Relaxed structures: ScRu

One point defect at a time was put into strained ScRu: Ru-on-Sc antisite; Ru vacancy; Sc-on-Ru antisite. The perfect cell has 32 atoms. Its lattice was held, and the atoms relaxed.

ScRu (R-3m), under +2% of biaxial strain in the (111) plane, relaxed in PBEsol (Quantum ESPRESSO):
{"group": "R-3m", "cell": {"a": 4.571, "c": 5.356}, "sites": [["Ru", "3a", 0, 0, 0], ["Sc", "3b", 0, 0, 0.5]]}

A neutral Ru-on-Sc antisite in ScRu (R-3m), under +2% of biaxial strain in the (111) plane, 32-atom cell, relaxed in PBEsol (Quantum ESPRESSO):
{"group": "R-3m", "cell": {"a": 9.143, "c": 21.422}, "sites": [["Ru", "3a", 0, 0, 0], ["Ru", "6c", 0, 0, 0.1199], ["Ru", "6c", 0, 0, 0.3741], ["Ru", "18h", 0.0036, 0.5018, 0.8754], ["Ru", "18h", 0.0122, 0.5061, 0.6267], ["Sc", "3b", 0, 0, 0.5], ["Sc", "6c", 0, 0, 0.2499], ["Sc", "9d", 0, 0.5, 0.5], ["Sc", "9e", 0, 0.5, 0], ["Sc", "18h", 0.0007, 0.5004, 0.2496]]}

A neutral Ru vacancy in ScRu (R-3m), under +2% of biaxial strain in the (111) plane, 32-atom cell, relaxed in PBEsol (Quantum ESPRESSO):
{"group": "R-3m", "cell": {"a": 9.143, "c": 21.422}, "sites": [["Ru", "3b", 0, 0, 0.5], ["Ru", "6c", 0, 0, 0.2493], ["Ru", "9d", 0, 0.5, 0.5], ["Ru", "9e", 0, 0.5, 0], ["Ru", "18h", 0.0024, 0.5012, 0.2496], ["Sc", "6c", 0, 0, 0.124], ["Sc", "6c", 0, 0, 0.3752], ["Sc", "18h", 0, 0.5, 0.1252], ["Sc", "18h", 0.0025, 0.5012, 0.3748]]}

A neutral Sc-on-Ru antisite in ScRu (R-3m), under +2% of biaxial strain in the (111) plane, 32-atom cell, relaxed in PBEsol (Quantum ESPRESSO):
{"group": "R-3m", "cell": {"a": 9.143, "c": 21.422}, "sites": [["Ru", "3b", 0, 0, 0.5], ["Ru", "6c", 0, 0, 0.2507], ["Ru", "9d", 0, 0.5, 0.5], ["Ru", "9e", 0, 0.5, 0], ["Ru", "18h", 0.0102, 0.5051, 0.7478], ["Sc", "3a", 0, 0, 0], ["Sc", "6c", 0, 0, 0.1316], ["Sc", "6c", 0, 0, 0.3765], ["Sc", "18h", 0.0032, 0.5016, 0.1254], ["Sc", "18h", 0.0148, 0.5074, 0.3767]]}
